Relaxed structures: MoW3Te8

In MoW3Te8, every Te atom was replaced by S or Se. Each began in the structure of MoW3Te8, and the atoms and the lattice relaxed within its symmetry.

MoW3Te8 (P-6m2), relaxed in LDA (VASP):
{"group": "P-6m2", "cell": {"a": 6.951, "c": 7.811}, "sites": [["Mo", "1c", "1/3", "2/3", 0], ["Te", "2g", 0, 0, 0.231], ["Te", "6n", 0.0007, 0.5004, 0.2311], ["W", "3j", 0.3339, 0.167, 0]]}

MoW3S8 (P-6m2), relaxed in r2SCAN+rVV10 (our DFT code):
{"group": "P-6m2", "cell": {"a": 6.339, "c": 6.826}, "sites": [["Mo", "1c", "1/3", "2/3", 0], ["S", "2g", 0, 0, 0.2284], ["S", "6n", 0.5003, 0.0005, 0.2288], ["W", "3j", 0.3345, 0.1673, 0]]}

MoW3S8 (P-6m2), relaxed in rVV10 (our DFT code):
{"group": "P-6m2", "cell": {"a": 6.424, "c": 6.738}, "sites": [["Mo", "1c", "1/3", "2/3", 0], ["S", "2g", 0, 0, 0.2347], ["S", "6n", 0.5002, 0.0004, 0.2351], ["W", "3j", 0.3346, 0.1673, 0]]}

MoW3Se8 (P-6m2), relaxed in r2SCAN+rVV10 (our DFT code):
{"group": "P-6m2", "cell": {"a": 6.599, "c": 7.179}, "sites": [["Mo", "1c", "1/3", "2/3", 0], ["Se", "2g", 0, 0, 0.2313], ["Se", "6n", 0.5001, 0.0001, 0.2318], ["W", "3j", 0.3346, 0.1673, 0]]}

MoW3Se8 (P-6m2), relaxed in rVV10 (our DFT code):
{"group": "P-6m2", "cell": {"a": 6.699, "c": 7.11}, "sites": [["Mo", "1c", "1/3", "2/3", 0], ["Se", "2g", 0, 0, 0.238], ["Se", "6n", 0, 0.5, 0.2386], ["W", "3j", 0.3346, 0.1673, 0]]}

MoW3Se8 (P-6m2), relaxed in LDA (VASP):
{"group": "P-6m2", "cell": {"a": 6.503, "c": 7.14}, "sites": [["Mo", "1c", "1/3", "2/3", 0], ["Se", "2g", 0, 0, 0.2335], ["Se", "6n", 0.0005, 0.5003, 0.2335], ["W", "3j", 0.3341, 0.1671, 0]]}
